Crystal record: WMn3Co4P4 (Pm)

The starting structure is that of MnCoP (Pnma), with 1/4 of the Mn replaced by W in one ordered arrangement.

Structure relaxed by PBE in the program VASP. Also run on that structure: r2SCAN (VASP). Relaxed separately: the machine-learned potential SevenNet-0.

Computing times, on virtual CPUs of a shared server
Method | k-points | One run
PBE (VASP) | 6×10×5 | 3 min on 16 CPUs
r2SCAN (VASP) | 6×10×5 | 16 min on 16 CPUs
SevenNet-0 | n/a | under 1 s on 1 CPU
One run is the wall time to compute the 12-atom cell from scratch, at fixed geometry with those k-points, plus any analysis of its bands, orbitals and charges, which differs between methods.

The formation energy's elemental references include antiferromagnetic fcc Mn and orthorhombic P. The spins were started parallel, and another order may lie lower. The k-mesh alone can make changes of about 3% in the density of states, so its trend here is hardly resolved.

Property | Method and value
Formation energy (eV/atom) | PBE gives −0.597, SevenNet-0 gives −0.646
Spin moment per atom (μB) | PBE gives 0.84, r2SCAN gives 0.91
Volume per atom (Å³) | PBE gives 11.57, SevenNet-0 gives 11.53
Bulk modulus (GPa) | SevenNet-0 gives 151

It has no band gap in PBE, and the states at the Fermi level are mainly Co d and Mn d.

At 0 K, SevenNet-0 finds no imaginary vibration in a supercell of 24 atoms.

The crystal is monoclinic (Pm). Its primitive cell in JSON:
{"lattice_angstrom": [[0.0, 0.0149, 5.8872], [3.5051, 0.0, 0.0], [0.0, 6.728, 0.0001]], "species": ["P", "P", "P", "P", "Mn", "Mn", "Mn", "Co", "Co", "Co", "Co", "W"], "fractional": [[0.7278, 0.0, 0.3746], [0.2686, 0.5, 0.6285], [0.2368, 0.0, 0.121], [0.764, 0.5, 0.8746], [0.974, 0.0, 0.6721], [0.5288, 0.5, 0.1683], [0.472, 0.0, 0.8318], [0.3616, 0.0, 0.4352], [0.6434, 0.5, 0.5671], [0.854, 0.0, 0.0601], [0.141, 0.5, 0.935], [0.028, 0.5, 0.3317]]}